Relaxed structures: VAu4

Biaxial strain was applied to VAu4 in the (001) plane. Positive strain is tensile. The atoms and the rest of the lattice relaxed, so that the only stress is the imposed one.

VAu4 (C2/m), -0.8% biaxial strain in the (001) plane, spin-polarized, relaxed in PBEsol:
{"group": "C2/m", "cell": {"a": 8.996, "b": 3.943, "c": 6.412, "beta": 134.31}, "sites": [["Au", "4i", 0.1039, 0.5, 0.8103], ["Au", "4i", 0.2038, 0, 0.6004], ["V", "2a", 0, 0, 0]]}

VAu4 (C2/m), -0.8% biaxial strain in the (001) plane, spin-polarized, relaxed in r2SCAN:
{"group": "C2/m", "cell": {"a": 9.189, "b": 3.96, "c": 6.527, "beta": 134.6}, "sites": [["Au", "4i", 0.1035, 0.5, 0.4015], ["Au", "4i", 0.2083, 0, 0.8111], ["V", "2a", 0, 0, 0]]}

VAu4 (C2/m), -0.8% biaxial strain in the (001) plane, spin-polarized, relaxed in HSE06:
{"group": "C2/m", "cell": {"a": 9.295, "b": 3.953, "c": 6.539, "beta": 134.55}, "sites": [["Au", "4i", 0.1026, 0.5, 0.4005], ["Au", "4i", 0.2063, 0, 0.8082], ["V", "2a", 0, 0, 0]]}

VAu4 (C2/m), -1.6% biaxial strain in the (001) plane, spin-polarized, relaxed in PBEsol:
{"group": "C2/m", "cell": {"a": 8.923, "b": 3.911, "c": 6.428, "beta": 133.79}, "sites": [["Au", "4i", 0.1041, 0.5, 0.8112], ["Au", "4i", 0.2036, 0, 0.6008], ["V", "2a", 0, 0, 0]]}

VAu4 (C2/m), -1.6% biaxial strain in the (001) plane, spin-polarized, relaxed in r2SCAN:
{"group": "C2/m", "cell": {"a": 9.115, "b": 3.928, "c": 6.532, "beta": 134.01}, "sites": [["Au", "4i", 0.1028, 0.5, 0.4009], ["Au", "4i", 0.2088, 0, 0.8118], ["V", "2a", 0, 0, 0]]}

VAu4 (C2/m), -2.4% biaxial strain in the (001) plane, spin-polarized, relaxed in PBEsol:
{"group": "C2/m", "cell": {"a": 8.851, "b": 3.879, "c": 6.452, "beta": 133.25}, "sites": [["Au", "4i", 0.102, 0.5, 0.3986], ["Au", "4i", 0.2078, 0, 0.8122], ["V", "2a", 0, 0, 0]]}

VAu4 (C2/m), -2.4% biaxial strain in the (001) plane, spin-polarized, relaxed in r2SCAN:
{"group": "C2/m", "cell": {"a": 9.041, "b": 3.896, "c": 6.531, "beta": 132.95}, "sites": [["Au", "4i", 0.1013, 0.5, 0.3964], ["Au", "4i", 0.2052, 0, 0.8094], ["V", "2a", 0, 0, 0]]}

VAu4 (C2/m), -2.4% biaxial strain in the (001) plane, spin-polarized, relaxed in HSE06:
{"group": "C2/m", "cell": {"a": 9.144, "b": 3.889, "c": 6.563, "beta": 133.5}, "sites": [["Au", "4i", 0.1016, 0.5, 0.3996], ["Au", "4i", 0.2069, 0, 0.8092], ["V", "2a", 0, 0, 0]]}

VAu4 (C2/m), -2.4% biaxial strain in the (001) plane, other dimensions held, spin-polarized, relaxed in PBEsol:
{"group": "C2/m", "cell": {"a": 8.851, "b": 3.879, "c": 6.331, "beta": 134.18}, "sites": [["Au", "4i", 0.1038, 0.5, 0.8099], ["Au", "4i", 0.2038, 0, 0.6007], ["V", "2a", 0, 0, 0]]}

VAu4 (C2/m), -2.4% biaxial strain in the (001) plane, other dimensions held, spin-polarized, relaxed in HSE06:
{"group": "C2/m", "cell": {"a": 9.145, "b": 3.889, "c": 6.44, "beta": 134.25}, "sites": [["Au", "4i", 0.1021, 0.5, 0.3997], ["Au", "4i", 0.206, 0, 0.8078], ["V", "2a", 0, 0, 0]]}
